Relaxed structures: Cr3Rh7

Films of Cr3Rh7 were cut with (100) or (110) faces. Each has the bulk's composition, and bare surfaces. Indices refer to the conventional cell of the ordered crystal (C2/m). On the cubic axes of the simpler crystal in which Cr and Rh aren't told apart, (100) is of the type {110} and (110) is of the type {511}. The in-plane lattice was held at the bulk's, and all atoms relaxed.

Cr3Rh7 (C2/m), spin-polarized, not the ground state, relaxed in PBEsol:
{"group": "C2/m", "cell": {"a": 13.505, "b": 3.734, "c": 5.274, "beta": 102.13}, "sites": [["Cr", "2a", 0, 0, 0], ["Cr", "4i", 0.1974, 0, 0.6083], ["Rh", "2c", 0, 0, 0.5], ["Rh", "4i", 0.0992, 0.5, 0.8034], ["Rh", "4i", 0.1041, 0.5, 0.3097], ["Rh", "4i", 0.2026, 0, 0.1135]]}

The (100) surface of Cr3Rh7 (C2/m), 13.2 Å film, spin-polarized, not the ground state, relaxed in PBEsol:
20
Lattice="5.2738 0 0 0 3.7341 0 0 0 24.9533" pbc="T T F"
Rh 3.856 1.867 6.615
Cr 1.217 1.867 6.664
Rh 2.539 0 7.821
Rh 5.167 0 7.827
Cr 3.859 1.867 9.122
Rh 1.209 1.867 9.206
Rh 2.533 0 10.502
Rh 5.196 0 10.57
Cr 1.23 1.867 11.776
Rh 3.872 1.867 11.852
Rh 2.418 0 13.101
Cr 5.061 0 13.178
Rh 1.094 1.867 14.383
Rh 3.758 1.867 14.451
Rh 5.082 0 15.748
Cr 2.431 0 15.831
Rh 1.123 1.867 17.127
Rh 3.752 1.867 17.133
Rh 2.435 0 18.338
Cr 5.074 0 18.29

The (110) surface of Cr3Rh7 (C2/m), 14.4 Å film, spin-polarized, not the ground state, relaxed in PBEsol:
40
Lattice="5.2738 0.0001 0 -1.4189 6.8607 0 0 0 26.6596" pbc="T T F"
Rh 3.992 0.717 6.629
Rh 1.359 0.856 6.624
Cr 1.241 3.305 7.298
Rh 3.85 3.285 7.261
Rh 1.2 5.809 7.881
Cr 3.852 5.867 7.921
Cr 2.707 1.468 8.612
Rh 0.041 1.578 8.71
Rh 2.511 4.018 9.373
Rh -0.126 4.094 9.396
Rh 2.542 6.588 10.09
Rh -0.065 6.662 10.108
Rh 3.818 2.248 10.812
Cr 1.204 2.332 10.828
Rh 1.222 4.831 11.54
Cr 3.857 4.82 11.534
Rh 0.018 0.532 12.249
Cr 2.646 0.477 12.236
Rh 2.519 3.002 12.961
Rh -0.099 3.058 12.964
Rh -0.084 5.639 13.699
Rh 2.535 5.583 13.695
Rh 3.837 1.248 14.41
Cr 1.208 1.303 14.423
Rh 1.214 3.809 15.12
Cr 3.853 3.821 15.125
Cr 1.232 6.309 15.832
Rh 3.891 6.393 15.848
Rh 2.501 1.979 16.551
Rh -0.106 2.053 16.57
Rh 2.562 4.547 17.264
Rh -0.075 4.623 17.286
Rh 3.814 0.202 17.95
Cr 1.148 0.312 18.047
Cr 3.858 2.774 18.738
Rh 1.236 2.832 18.779
Cr 1.195 5.336 19.361
Rh 3.86 5.356 19.399
Rh 2.496 0.924 20.036
Rh -0.137 1.063 20.03
